Relaxed structures: YSc2ZrSb2

One point defect at a time was put into YSc2ZrSb2: Y vacancy; Zr vacancy; Sb vacancy (next to 4 Sc, 4 Y and 1 Zr). The perfect cell has 30 atoms. Its lattice was held, and the atoms relaxed.

A neutral Y vacancy in YSc2ZrSb2 (I4mm), 30-atom cell, relaxed in r2SCAN:
{"group": "I4", "cell": {"a": 9.446, "c": 16.162}, "sites": [["Sb", "2a", 0, 0, 0.253], ["Sb", "2a", 0, 0, 0.9792], ["Sb", "8c", 0.0996, 0.2941, 0.7538], ["Sb", "8c", 0.1008, 0.3011, 0.4863], ["Sc", "4b", 0, 0.5, 0.1188], ["Sc", "8c", 0.098, 0.8002, 0.1158], ["Sc", "8c", 0.1028, 0.7957, 0.6171], ["Y", "8c", 0.0979, 0.3013, 0.299], ["Zr", "2a", 0, 0, 0.4496], ["Zr", "8c", 0.103, 0.304, 0.9465]]}

A neutral Y vacancy in YSc2ZrSb2 (I4mm), 30-atom cell, relaxed in PBEsol:
{"group": "I4", "cell": {"a": 9.303, "c": 16.075}, "sites": [["Sb", "2a", 0, 0, 0.2531], ["Sb", "2a", 0, 0, 0.9779], ["Sb", "8c", 0.0994, 0.2914, 0.7545], ["Sb", "8c", 0.1007, 0.301, 0.4864], ["Sc", "4b", 0, 0.5, 0.1199], ["Sc", "8c", 0.0988, 0.8007, 0.1162], ["Sc", "8c", 0.1021, 0.7964, 0.6175], ["Y", "8c", 0.0965, 0.3019, 0.2996], ["Zr", "2a", 0, 0, 0.4467], ["Zr", "8c", 0.1027, 0.3037, 0.9448]]}

A neutral Zr vacancy in YSc2ZrSb2 (I4mm), 30-atom cell, relaxed in r2SCAN:
{"group": "I4", "cell": {"a": 9.446, "c": 16.162}, "sites": [["Sb", "2a", 0, 0, 0.5862], ["Sb", "2a", 0, 0, 0.8491], ["Sb", "8c", 0.0997, 0.3028, 0.0859], ["Sb", "8c", 0.1007, 0.3006, 0.3544], ["Sc", "4b", 0, 0.5, 0.2186], ["Sc", "8c", 0.0983, 0.7976, 0.7152], ["Sc", "8c", 0.1035, 0.7953, 0.2168], ["Y", "2a", 0, 0, 0.3984], ["Y", "8c", 0.1008, 0.3002, 0.8995], ["Zr", "8c", 0.0989, 0.2969, 0.5479]]}

A neutral Zr vacancy in YSc2ZrSb2 (I4mm), 30-atom cell, relaxed in PBEsol:
{"group": "I4", "cell": {"a": 9.303, "c": 16.075}, "sites": [["Sb", "2a", 0, 0, 0.5863], ["Sb", "2a", 0, 0, 0.849], ["Sb", "8c", 0.0997, 0.3008, 0.0856], ["Sb", "8c", 0.1004, 0.3007, 0.3543], ["Sc", "4b", 0, 0.5, 0.2179], ["Sc", "8c", 0.0995, 0.7972, 0.7157], ["Sc", "8c", 0.1024, 0.7962, 0.2178], ["Y", "2a", 0, 0, 0.3991], ["Y", "8c", 0.1006, 0.2998, 0.8999], ["Zr", "8c", 0.0981, 0.2975, 0.5464]]}

A neutral Sb vacancy (next to 4 Sc, 4 Y and 1 Zr) in YSc2ZrSb2 (I4mm), 30-atom cell, relaxed in r2SCAN:
{"group": "I4", "cell": {"a": 9.446, "c": 16.162}, "sites": [["Sb", "2a", 0, 0, 0.985], ["Sb", "8c", 0.0978, 0.3022, 0.7541], ["Sb", "8c", 0.0992, 0.3017, 0.4872], ["Sc", "4b", 0, 0.5, 0.1178], ["Sc", "8c", 0.0952, 0.8005, 0.1152], ["Sc", "8c", 0.1038, 0.7997, 0.6171], ["Y", "2a", 0, 0, 0.7985], ["Y", "8c", 0.0987, 0.2911, 0.2994], ["Zr", "2a", 0, 0, 0.449], ["Zr", "8c", 0.1023, 0.3007, 0.9452]]}

A neutral Sb vacancy (next to 4 Sc, 4 Y and 1 Zr) in YSc2ZrSb2 (I4mm), 30-atom cell, relaxed in PBEsol:
{"group": "I4", "cell": {"a": 9.303, "c": 16.075}, "sites": [["Sb", "2a", 0, 0, 0.986], ["Sb", "8c", 0.0968, 0.3021, 0.7543], ["Sb", "8c", 0.0996, 0.3018, 0.4867], ["Sc", "4b", 0, 0.5, 0.1179], ["Sc", "8c", 0.0953, 0.7992, 0.1165], ["Sc", "8c", 0.1038, 0.7996, 0.6173], ["Y", "2a", 0, 0, 0.7997], ["Y", "8c", 0.0986, 0.2898, 0.2993], ["Zr", "2a", 0, 0, 0.4477], ["Zr", "8c", 0.1022, 0.3007, 0.9437]]}
